Relaxed structures: AuAg2CuIn12

Hydrostatic pressure was applied to AuAg2CuIn12. The atoms and the lattice relaxed at each pressure.

AuAg2CuIn12 (Pmm2), at 0.5 GPa, relaxed in r2SCAN (VASP):
{"group": "Pmm2", "cell": {"a": 4.668, "b": 5.961, "c": 13.94}, "sites": [["Ag", "1a", 0, 0, 0.0225], ["Ag", "1b", 0, 0.5, 0.727], ["Au", "1d", 0.5, 0.5, 0.2292], ["Cu", "1c", 0.5, 0, 0.525], ["In", "1a", 0, 0, 0.8206], ["In", "1b", 0, 0.5, 0.927], ["In", "1c", 0.5, 0, 0.3348], ["In", "1d", 0.5, 0.5, 0.4285], ["In", "2g", 0, 0.2413, 0.2134], ["In", "2g", 0, 0.2498, 0.5368], ["In", "2h", 0.5, 0.241, 0.7005], ["In", "2h", 0.5, 0.2583, 0.042]]}

AuAg2CuIn12 (Pmm2), at 0.5 GPa, relaxed in PBEsol (VASP):
{"group": "Pmm2", "cell": {"a": 4.665, "b": 5.912, "c": 13.689}, "sites": [["Ag", "1a", 0, 0, 0.0229], ["Ag", "1b", 0, 0.5, 0.726], ["Au", "1d", 0.5, 0.5, 0.2294], ["Cu", "1c", 0.5, 0, 0.5255], ["In", "1a", 0, 0, 0.8198], ["In", "1b", 0, 0.5, 0.9277], ["In", "1c", 0.5, 0, 0.3334], ["In", "1d", 0.5, 0.5, 0.4309], ["In", "2g", 0, 0.2424, 0.2135], ["In", "2g", 0, 0.2486, 0.5361], ["In", "2h", 0.5, 0.2425, 0.7015], ["In", "2h", 0.5, 0.2568, 0.041]]}

AuAg2CuIn12 (Pmm2), at 1 GPa, relaxed in r2SCAN (VASP):
{"group": "Pmm2", "cell": {"a": 4.656, "b": 5.948, "c": 13.877}, "sites": [["Ag", "1a", 0, 0, 0.0227], ["Ag", "1b", 0, 0.5, 0.7267], ["Au", "1d", 0.5, 0.5, 0.2291], ["Cu", "1c", 0.5, 0, 0.5251], ["In", "1a", 0, 0, 0.8206], ["In", "1b", 0, 0.5, 0.9269], ["In", "1c", 0.5, 0, 0.3347], ["In", "1d", 0.5, 0.5, 0.4288], ["In", "2g", 0, 0.2411, 0.2138], ["In", "2g", 0, 0.2498, 0.5365], ["In", "2h", 0.5, 0.241, 0.7008], ["In", "2h", 0.5, 0.2583, 0.0416]]}

AuAg2CuIn12 (Pmm2), at 1 GPa, relaxed in PBEsol (VASP):
{"group": "Pmm2", "cell": {"a": 4.655, "b": 5.897, "c": 13.631}, "sites": [["Ag", "1a", 0, 0, 0.0232], ["Ag", "1b", 0, 0.5, 0.7257], ["Au", "1d", 0.5, 0.5, 0.2291], ["Cu", "1c", 0.5, 0, 0.5258], ["In", "1a", 0, 0, 0.8198], ["In", "1b", 0, 0.5, 0.9277], ["In", "1c", 0.5, 0, 0.3334], ["In", "1d", 0.5, 0.5, 0.431], ["In", "2g", 0, 0.2422, 0.214], ["In", "2g", 0, 0.2486, 0.5357], ["In", "2h", 0.5, 0.2424, 0.702], ["In", "2h", 0.5, 0.2569, 0.0405]]}

AuAg2CuIn12 (Pmm2), at 2 GPa, relaxed in r2SCAN (VASP):
{"group": "Pmm2", "cell": {"a": 4.634, "b": 5.923, "c": 13.767}, "sites": [["Ag", "1a", 0, 0, 0.0232], ["Ag", "1b", 0, 0.5, 0.7263], ["Au", "1d", 0.5, 0.5, 0.2286], ["Cu", "1c", 0.5, 0, 0.5254], ["In", "1a", 0, 0, 0.8206], ["In", "1b", 0, 0.5, 0.9269], ["In", "1c", 0.5, 0, 0.3346], ["In", "1d", 0.5, 0.5, 0.4292], ["In", "2g", 0, 0.2409, 0.2145], ["In", "2g", 0, 0.2498, 0.5359], ["In", "2h", 0.5, 0.2409, 0.7015], ["In", "2h", 0.5, 0.2583, 0.0407]]}

AuAg2CuIn12 (Pmm2), at 2 GPa, relaxed in PBEsol (VASP):
{"group": "Pmm2", "cell": {"a": 4.631, "b": 5.878, "c": 13.514}, "sites": [["Ag", "1a", 0, 0, 0.0241], ["Ag", "1b", 0, 0.5, 0.7249], ["Au", "1d", 0.5, 0.5, 0.2282], ["Cu", "1c", 0.5, 0, 0.5264], ["In", "1a", 0, 0, 0.82], ["In", "1b", 0, 0.5, 0.9274], ["In", "1c", 0.5, 0, 0.3335], ["In", "1d", 0.5, 0.5, 0.431], ["In", "2g", 0, 0.242, 0.215], ["In", "2g", 0, 0.2486, 0.5349], ["In", "2h", 0.5, 0.2423, 0.7031], ["In", "2h", 0.5, 0.257, 0.0392]]}
